Relaxed structures: Ag2Cu2PF

Hydrostatic pressure was applied to Ag2Cu2PF. The atoms and the lattice relaxed at each pressure.

Ag2Cu2PF (P4mm), unstable to distortion according to a learned potential, relaxed in LDA:
{"group": "P4mm", "cell": {"a": 4.158, "c": 4.989}, "sites": [["Ag", "1a", 0, 0, 0.6593], ["Ag", "1b", 0.5, 0.5, 0.3444], ["Cu", "2c", 0, 0.5, 0.9749], ["F", "1a", 0, 0, 0.2249], ["P", "1b", 0.5, 0.5, 0.8246]]}

Ag2Cu2PF (P4mm), at 5 GPa, relaxed in LDA:
{"group": "P4mm", "cell": {"a": 3.781, "c": 5.505}, "sites": [["Ag", "1a", 0, 0, 0.6596], ["Ag", "1b", 0.5, 0.5, 0.3348], ["Cu", "2c", 0, 0.5, 0.9927], ["F", "1a", 0, 0, 0.2533], ["P", "1b", 0.5, 0.5, 0.7698]]}

Ag2Cu2PF (P4mm), at 10 GPa, relaxed in LDA:
{"group": "P4mm", "cell": {"a": 3.692, "c": 5.562}, "sites": [["Ag", "1a", 0, 0, 0.6576], ["Ag", "1b", 0.5, 0.5, 0.3361], ["Cu", "2c", 0, 0.5, 0.9952], ["F", "1a", 0, 0, 0.2558], ["P", "1b", 0.5, 0.5, 0.7631]]}

Ag2Cu2PF (P4mm), at 15 GPa, relaxed in LDA:
{"group": "P4mm", "cell": {"a": 3.626, "c": 5.589}, "sites": [["Ag", "1a", 0, 0, 0.6558], ["Ag", "1b", 0.5, 0.5, 0.3373], ["Cu", "2c", 0, 0.5, 0.9969], ["F", "1a", 0, 0, 0.2569], ["P", "1b", 0.5, 0.5, 0.7591]]}

Ag2Cu2PF (P4mm), at 20 GPa, relaxed in LDA:
{"group": "P4mm", "cell": {"a": 3.569, "c": 5.617}, "sites": [["Ag", "1a", 0, 0, 0.6539], ["Ag", "1b", 0.5, 0.5, 0.339], ["Cu", "2c", 0, 0.5, 0.9982], ["F", "1a", 0, 0, 0.2573], ["P", "1b", 0.5, 0.5, 0.7564]]}
